ScBiGa4Al2N8 (Pm)

This crystal was built from InGa2AlN4 (I-4; itself made from GaN by substitution) by replacing In by Bi, then rearranging the Al and Ga atoms into a pattern of space group Ama2, then replacing 50% of the Bi by Sc in an ordered pattern.

HSE06: hybrid DFT (VASP), gave the structure
r2SCAN: meta-GGA DFT (VASP), relaxed for itself

Computing times, on virtual CPUs of a shared Intel Xeon server
Method | k-points | One run
HSE06 (VASP) | 2×2×2 | 7 min on 16 CPUs
r2SCAN (VASP) | 5×5×4 | 4.6 min on 6 CPUs
rSCAN (VASP) | 5×5×4 | 12 min on 2 CPUs
HSE12 (VASP) | 3×3×2 | 12 min on 16 CPUs
One run is the wall time to compute the 16-atom cell from scratch, at fixed geometry with those k-points, plus any analysis of its bands, orbitals and charges, which differs between methods. Semilocal runs correct the energies, forces and stresses of HSE06 (VASP) for a coarse k-mesh, and a single run's time leaves them out.

Spin-orbit coupling is left out of the properties listed below, though the crystal holds Bi. Optical values are for the mean permittivity over polarisations, from direct transitions, broadened by 0.1 eV or more, and lack excitons, local fields and phonons. They have a k-mesh of their own (8×8×6), which can leave them a few per cent off. For HSE06 they come from its own bands, often on a coarser mesh. The onset of absorption is not the band gap. In tests on known crystals, it was typically 23% too low in PBEsol and 8% too low in r2SCAN, but 9% too high with the hybrid HSE06. The HSE06 k-mesh is coarse, which can put its gap about 0.1 eV off.

The crystal is monoclinic (Pm). Its primitive cell in extended XYZ format, in Å:
16
Lattice="-2.3653 2.3653 4.6585 2.2611 -2.2611 4.5518 4.6551 4.6551 0" pbc="T T T"
N 5.666 3.587 5.748
N 0.893 3.704 6.11
N 3.501 5.751 5.847
N 3.448 1.149 5.787
N 1.1 1.267 8.02
N 3.644 3.606 3.28
N 0.991 0.953 3.28
N 3.331 3.497 8.02
Al -0.106 2.332 6.949
Al 2.265 4.703 6.949
Ga 4.562 2.417 6.867
Ga 4.576 4.677 4.586
Ga 2.299 2.298 0.032
Ga 2.18 0.035 6.867
Sc 4.639 4.614 0.028
Bi 2.161 2.436 4.522

Property | HSE06 | r2SCAN
Band gap (eV) | 1.15 | 0.71
Formation energy (eV/atom) | −0.639 | −0.744
Volume per atom (Å³) | 12.39 | 12.48
Onset of strong absorption (10 per μm), in eV | 2.58 | 2.03

In HSE06 the gap is indirect; the valence edge is mainly N p. Local-orbital LDA in the program SIESTA disagrees on the band gap, giving 0.34 eV. WC in the program GPAW disagrees on the band gap, giving 0.39 eV.

At 0 K, the machine-learned potential MACE-MPA-0 finds no imaginary vibration at the zone centre. Its HSE06 energy of mixing from BiGa2AlN4 and ScGa2AlN4 in the Ama2 structure is +10 meV/atom.